Relaxed structures: Pt3Pd13

One point defect at a time was put into Pt3Pd13: Pd vacancy (site 6 of 7); Pd vacancy (site 7 of 7); Pt-on-Pd antisite (site 7 of 7). The perfect cell has 32 atoms. Its lattice was held, and the atoms relaxed.

A neutral Pd vacancy (site 6 of 7) in Pt3Pd13 (Amm2), 32-atom cell, relaxed in r2SCAN:
31
Lattice="0 7.8247 0 0 0 -7.831 -7.8112 3.9123 -3.9155" pbc="T T T"
Pt -5.827 3.936 -9.789
Pd -7.79 5.874 -9.795
Pd -5.821 7.807 -9.804
Pd -7.771 9.781 -9.796
Pd -0.001 0 -7.823
Pd -1.973 1.951 -7.819
Pt -3.906 3.943 -7.818
Pd -5.816 5.871 -7.773
Pd -1.995 5.871 -7.773
Pd -7.81 7.825 -7.823
Pd -3.906 7.778 -7.767
Pd -5.838 9.776 -7.819
Pd -3.906 1.967 -5.885
Pd -5.828 3.945 -5.89
Pd -1.983 3.945 -5.89
Pt -5.829 7.788 -5.874
Pt -1.983 7.788 -5.874
Pd -3.906 3.953 -3.963
Pd -5.819 5.868 -3.986
Pd -1.992 5.868 -3.986
Pt -3.906 7.783 -3.998
Pd -0.001 0.001 -3.932
Pd -1.974 1.957 -3.944
Pd -7.81 7.825 -3.932
Pd -5.837 9.782 -3.944
Pd -0.04 1.956 -1.965
Pt -1.984 3.936 -1.958
Pd -3.906 5.875 -1.969
Pd -0.021 5.874 -1.964
Pd -1.991 7.807 -1.973
Pd -3.906 9.772 -1.971

A neutral Pd vacancy (site 6 of 7) in Pt3Pd13 (Amm2), 32-atom cell, relaxed in PBEsol:
31
Lattice="0 7.7637 0 0 0 -7.7694 -7.7528 3.8818 -3.8847" pbc="T T T"
Pt -5.791 3.903 -9.715
Pd -7.738 5.827 -9.718
Pd -5.786 7.747 -9.725
Pd -7.724 9.706 -9.72
Pd -0.001 0 -7.766
Pd -1.955 1.937 -7.762
Pt -3.876 3.909 -7.758
Pd -5.798 9.701 -7.762
Pd -5.775 5.824 -7.72
Pd -1.978 5.824 -7.72
Pd -3.876 7.721 -7.716
Pd -3.876 1.948 -5.838
Pd -5.785 3.913 -5.842
Pd -1.968 3.913 -5.842
Pt -5.787 7.73 -5.829
Pt -1.966 7.73 -5.829
Pt -3.876 7.727 -3.954
Pd 0 0.001 -3.899
Pd -1.955 1.942 -3.908
Pd -3.876 3.918 -3.927
Pd 0.001 3.882 -3.881
Pd -5.777 5.823 -3.947
Pd -1.975 5.823 -3.947
Pd -5.797 9.705 -3.908
Pd -0.028 1.942 -1.95
Pd -3.876 5.829 -1.953
Pd -1.966 7.747 -1.955
Pd -3.876 9.696 -1.955
Pt -1.962 3.903 -1.946
Pd -0.015 5.827 -1.949
Pd 0 3.883 -0.014

A neutral Pd vacancy (site 7 of 7) in Pt3Pd13 (Amm2), 32-atom cell, relaxed in r2SCAN:
31
Lattice="0 7.8247 0 0 0 -7.831 -7.8112 3.9123 -3.9155" pbc="T T T"
Pd -7.79 5.866 -9.779
Pd -3.928 5.872 -9.78
Pd -5.855 7.865 -9.761
Pt -5.854 3.875 -9.742
Pd -7.77 9.783 -9.745
Pd -3.942 9.78 -9.743
Pt -3.936 3.878 -7.854
Pd -1.918 1.951 -7.838
Pd -5.864 5.874 -7.839
Pd -1.94 5.879 -7.838
Pd -7.781 7.861 -7.827
Pd -3.941 7.863 -7.832
Pd -7.782 11.695 -7.844
Pd -5.857 3.868 -5.944
Pd -1.956 3.913 -5.892
Pd -7.79 5.87 -5.897
Pd -3.929 5.862 -5.904
Pt -1.957 7.824 -5.874
Pt -5.856 7.856 -5.909
Pd -7.773 9.776 -5.929
Pd -3.948 9.788 -5.946
Pd -1.963 1.962 -3.924
Pd -3.932 3.896 -3.918
Pd -5.856 5.862 -3.922
Pd -1.986 5.864 -3.923
Pd -7.783 7.843 -3.927
Pt -3.931 7.846 -3.941
Pd -5.854 9.786 -3.923
Pd -7.778 11.719 -3.911
Pt -1.956 3.913 -1.955
Pd -1.956 7.824 -1.974

A neutral Pd vacancy (site 7 of 7) in Pt3Pd13 (Amm2), 32-atom cell, relaxed in PBEsol:
31
Lattice="0 7.7637 0 0 0 -7.7694 -7.7528 3.8818 -3.8847" pbc="T T T"
Pt -5.812 3.849 -9.674
Pd -7.735 5.819 -9.705
Pd -3.894 5.825 -9.706
Pd -5.813 7.799 -9.689
Pd -7.715 9.707 -9.673
Pd -3.912 9.704 -9.672
Pd -1.913 1.938 -7.777
Pt -3.905 3.85 -7.788
Pd -5.817 5.826 -7.777
Pd -1.929 5.83 -7.777
Pd -7.723 7.797 -7.769
Pd -3.911 7.8 -7.772
Pd -7.723 11.606 -7.781
Pd -5.814 3.843 -5.887
Pd -3.895 5.819 -5.853
Pt -5.814 7.791 -5.86
Pd -7.716 9.701 -5.879
Pd -3.916 9.709 -5.891
Pd -1.94 3.882 -5.843
Pd -7.735 5.824 -5.849
Pt -1.941 7.763 -5.829
Pd -1.945 1.945 -3.893
Pd -3.898 3.866 -3.889
Pd -5.814 5.817 -3.891
Pd -1.962 5.819 -3.892
Pd -7.731 7.78 -3.895
Pt -3.897 7.783 -3.905
Pd -5.813 9.709 -3.892
Pd -7.728 11.63 -3.883
Pd -1.94 7.764 -1.957
Pt -1.94 3.882 -1.943

A neutral Pt-on-Pd antisite (site 7 of 7) in Pt3Pd13 (Amm2), 32-atom cell, relaxed in r2SCAN:
32
Lattice="0 7.8247 0 0 0 -7.831 -7.8112 3.9123 -3.9155" pbc="T T T"
Pt -5.858 3.907 -9.786
Pd -5.858 7.827 -9.801
Pt -3.905 3.909 -7.854
Pd -0.001 0.001 -7.827
Pd -1.948 1.952 -7.839
Pd -5.86 5.872 -7.839
Pd -1.954 5.869 -7.839
Pd -3.903 7.826 -7.834
Pt -5.857 9.78 -7.838
Pd -3.902 1.961 -5.88
Pd 0 1.954 -5.881
Pd -5.858 3.912 -5.887
Pd -1.953 3.912 -5.888
Pd -3.906 5.864 -5.884
Pd -0.002 5.869 -5.881
Pt -5.857 7.832 -5.881
Pt -1.954 7.824 -5.874
Pd -1.95 1.959 -3.923
Pd -3.906 3.914 -3.916
Pd 0.001 3.917 -3.913
Pd -5.861 5.867 -3.923
Pd -1.956 5.865 -3.923
Pt -3.906 7.82 -3.94
Pd -0.002 7.824 -3.927
Pd -5.86 9.783 -3.923
Pd 0 1.959 -1.965
Pt -1.954 3.912 -1.959
Pd -3.907 5.873 -1.97
Pd -0.002 5.869 -1.965
Pd -1.953 7.824 -1.972
Pd -3.902 9.773 -1.973
Pd 0 3.911 -0.013

A neutral Pt-on-Pd antisite (site 7 of 7) in Pt3Pd13 (Amm2), 32-atom cell, relaxed in PBEsol:
32
Lattice="0 7.7637 0 0 0 -7.7694 -7.7528 3.8818 -3.8847" pbc="T T T"
Pt -5.815 3.878 -9.713
Pd -5.815 7.765 -9.723
Pd -1.934 1.938 -7.777
Pt -3.875 3.88 -7.788
Pd -5.816 5.825 -7.777
Pd -1.938 5.823 -7.777
Pd -3.874 7.764 -7.773
Pt -5.814 9.704 -7.777
Pd -3.874 1.944 -5.834
Pd 0 1.939 -5.835
Pd -5.815 3.881 -5.839
Pd -1.938 3.882 -5.84
Pd -3.877 5.82 -5.837
Pd -0.002 5.824 -5.835
Pt -5.814 7.769 -5.835
Pt -1.938 7.763 -5.83
Pd -1.937 1.943 -3.892
Pd -3.876 3.884 -3.887
Pd 0 3.884 -3.885
Pd -5.816 5.822 -3.892
Pd -1.94 5.82 -3.892
Pt -3.877 7.76 -3.904
Pd -0.002 7.764 -3.896
Pd -5.816 9.706 -3.892
Pd -3.877 5.826 -1.954
Pd -1.938 7.764 -1.955
Pd -3.874 9.7 -1.956
Pd 0 1.944 -1.949
Pt -1.938 3.882 -1.945
Pd -0.002 5.822 -1.949
Pd 0 0.002 0.001
Pd 0 3.88 -0.012
